Relaxed structures: AlN

In AlN, a fraction x of the Al atoms was replaced by B. Every composition used one cell of 8 atoms with 4 of these sites, and the atoms and the lattice relaxed.

Al3BN4 (Cm), unstable to distortion according to a learned potential, relaxed in PBEsol (VASP):
{"group": "Cm", "cell": {"a": 10.855, "b": 2.99, "c": 5.178, "beta": 117.65}, "sites": [["Al", "2a", 0.0066, 0, 0.6761], ["Al", "2a", 0.2507, 0, 0.5749], ["Al", "2a", 0.4899, 0, 0.1546], ["B", "2a", 0.2562, 0.5, 0.1037], ["N", "2a", 0.1898, 0.5, 0.3244], ["N", "2a", 0.204, 0, 0.8944], ["N", "2a", 0.4222, 0.5, 0.2636], ["N", "2a", 0.4405, 0, 0.7685]]}

Al3BN4 (Cm), unstable to distortion according to a learned potential, relaxed in LDA (SIESTA):
{"group": "Cm", "cell": {"a": 10.786, "b": 2.961, "c": 5.137, "beta": 117.65}, "sites": [["Al", "2a", 0.0093, 0.5, 0.8446], ["Al", "2a", 0.2492, 0.5, 0.4244], ["Al", "2a", 0.4937, 0.5, 0.3247], ["B", "2a", 0.2442, 0, 0.898], ["N", "2a", 0.0596, 0.5, 0.2313], ["N", "2a", 0.0774, 0, 0.7364], ["N", "2a", 0.2964, 0.5, 0.106], ["N", "2a", 0.3102, 0, 0.6747]]}

AlBN2 (Cm), relaxed in PBEsol (VASP):
{"group": "Cm", "cell": {"a": 10.426, "b": 2.821, "c": 4.975, "beta": 117.66}, "sites": [["Al", "2a", 0.2551, 0.5, 0.4277], ["Al", "2a", 0.4939, 0.5, 0.325], ["B", "2a", 0.0056, 0.5, 0.8411], ["B", "2a", 0.248, 0, 0.8996], ["N", "2a", 0.1875, 0.5, 0.001], ["N", "2a", 0.1904, 0, 0.5554], ["N", "2a", 0.4255, 0, 0.0589], ["N", "2a", 0.454, 0.5, 0.6513]]}

AlBN2 (Cm), relaxed in LDA (SIESTA):
{"group": "Cm", "cell": {"a": 10.354, "b": 2.798, "c": 4.934, "beta": 117.61}, "sites": [["Al", "2a", 0.2551, 0.5, 0.4275], ["Al", "2a", 0.4944, 0.5, 0.3253], ["B", "2a", 0.0054, 0.5, 0.841], ["B", "2a", 0.248, 0, 0.9007], ["N", "2a", 0.1875, 0.5, 0.0012], ["N", "2a", 0.1903, 0, 0.5541], ["N", "2a", 0.4256, 0, 0.0598], ["N", "2a", 0.4536, 0.5, 0.6503]]}

AlB3N4 (Cm), relaxed in PBEsol (VASP):
{"group": "Cm", "cell": {"a": 9.97, "b": 2.68, "c": 4.713, "beta": 117.08}, "sites": [["Al", "2a", 0.0005, 0, 0.3299], ["B", "2a", 0.25, 0, 0.9106], ["B", "2a", 0.2601, 0.5, 0.4358], ["B", "2a", 0.4972, 0, 0.837], ["N", "2a", 0.1875, 0.5, 0.0212], ["N", "2a", 0.2045, 0, 0.5356], ["N", "2a", 0.4233, 0, 0.0596], ["N", "2a", 0.437, 0.5, 0.6303]]}

AlB3N4 (Cm), relaxed in PBE (Quantum ESPRESSO):
{"group": "Cm", "cell": {"a": 10.02, "b": 2.695, "c": 4.742, "beta": 117.06}, "sites": [["Al", "2a", 0.0004, 0, 0.3297], ["B", "2a", 0.2502, 0, 0.9105], ["B", "2a", 0.2603, 0.5, 0.4373], ["B", "2a", 0.4968, 0, 0.8367], ["N", "2a", 0.1876, 0.5, 0.0205], ["N", "2a", 0.2043, 0, 0.5357], ["N", "2a", 0.4236, 0, 0.0597], ["N", "2a", 0.4367, 0.5, 0.6298]]}

AlB3N4 (Cm), relaxed in LDA (SIESTA):
{"group": "Cm", "cell": {"a": 9.914, "b": 2.662, "c": 4.673, "beta": 117.13}, "sites": [["Al", "2a", 0.0008, 0, 0.3303], ["B", "2a", 0.2499, 0, 0.9109], ["B", "2a", 0.2596, 0.5, 0.434], ["B", "2a", 0.4974, 0, 0.8368], ["N", "2a", 0.1875, 0.5, 0.0219], ["N", "2a", 0.2041, 0, 0.5353], ["N", "2a", 0.4237, 0, 0.0612], ["N", "2a", 0.437, 0.5, 0.6297]]}
